Relaxed structures: CsKBr2

In CsKBr2 at 3 GPa, every K atom was replaced by Na or Rb. Each began in the structure of CsKBr2, and the atoms and the lattice relaxed at 3 GPa within its symmetry.

CsKBr2 (R-3m), at 3 GPa, relaxed in r2SCAN (our DFT code):
{"group": "R-3m", "cell": {"a": 4.586, "c": 23.808}, "sites": [["Br", "6c", 0, 0, 0.2399], ["Cs", "3a", 0, 0, 0], ["K", "3b", 0, 0, 0.5]]}

CsKBr2 (R-3m), at 3 GPa, relaxed in SG4 (VASP):
{"group": "R-3m", "cell": {"a": 4.588, "c": 23.328}, "sites": [["Br", "6c", 0, 0, 0.2406], ["Cs", "3a", 0, 0, 0], ["K", "3b", 0, 0, 0.5]]}

CsKBr2 (R-3m), at 3 GPa, relaxed in AM05 (ABINIT):
{"group": "R-3m", "cell": {"a": 4.646, "c": 23.337}, "sites": [["Br", "6c", 0, 0, 0.2406], ["Cs", "3a", 0, 0, 0], ["K", "3b", 0, 0, 0.5]]}

CsKBr2 (R-3m), at 3 GPa, relaxed in LDA (CP2K):
{"group": "R-3m", "cell": {"a": 4.528, "c": 22.75}, "sites": [["Br", "6c", 0, 0, 0.2392], ["Cs", "3a", 0, 0, 0], ["K", "3b", 0, 0, 0.5]]}

CsNaBr2 (R-3m), at 3 GPa, relaxed in r2SCAN (our DFT code):
{"group": "R-3m", "cell": {"a": 4.297, "c": 23.537}, "sites": [["Br", "6c", 0, 0, 0.232], ["Cs", "3a", 0, 0, 0], ["Na", "3b", 0, 0, 0.5]]}

CsNaBr2 (R-3m), at 3 GPa, relaxed in PBEsol (our DFT code):
{"group": "R-3m", "cell": {"a": 4.281, "c": 23.038}, "sites": [["Br", "6c", 0, 0, 0.2326], ["Cs", "3a", 0, 0, 0], ["Na", "3b", 0, 0, 0.5]]}

CsNaBr2 (R-3m), at 3 GPa, relaxed in SG4 (VASP):
{"group": "R-3m", "cell": {"a": 4.299, "c": 23.095}, "sites": [["Br", "6c", 0, 0, 0.2326], ["Cs", "3a", 0, 0, 0], ["Na", "3b", 0, 0, 0.5]]}

CsRbBr2 (R-3m), at 3 GPa, relaxed in r2SCAN (our DFT code):
{"group": "R-3m", "cell": {"a": 4.729, "c": 23.913}, "sites": [["Br", "6c", 0, 0, 0.2442], ["Cs", "3a", 0, 0, 0], ["Rb", "3b", 0, 0, 0.5]]}

CsRbBr2 (R-3m), at 3 GPa, relaxed in PBEsol (our DFT code):
{"group": "R-3m", "cell": {"a": 4.683, "c": 23.423}, "sites": [["Br", "6c", 0, 0, 0.2446], ["Cs", "3a", 0, 0, 0], ["Rb", "3b", 0, 0, 0.5]]}

CsRbBr2 (R-3m), at 3 GPa, relaxed in SG4 (VASP):
{"group": "R-3m", "cell": {"a": 4.715, "c": 23.473}, "sites": [["Br", "6c", 0, 0, 0.2447], ["Cs", "3a", 0, 0, 0], ["Rb", "3b", 0, 0, 0.5]]}

CsRbBr2 (R-3m), at 3 GPa, relaxed in AM05 (ABINIT):
{"group": "R-3m", "cell": {"a": 4.772, "c": 23.543}, "sites": [["Br", "6c", 0, 0, 0.2449], ["Cs", "3a", 0, 0, 0], ["Rb", "3b", 0, 0, 0.5]]}

CsRbBr2 (R-3m), at 3 GPa, relaxed in LDA (CP2K):
{"group": "R-3m", "cell": {"a": 4.673, "c": 22.831}, "sites": [["Br", "6c", 0, 0, 0.244], ["Cs", "3a", 0, 0, 0], ["Rb", "3b", 0, 0, 0.5]]}
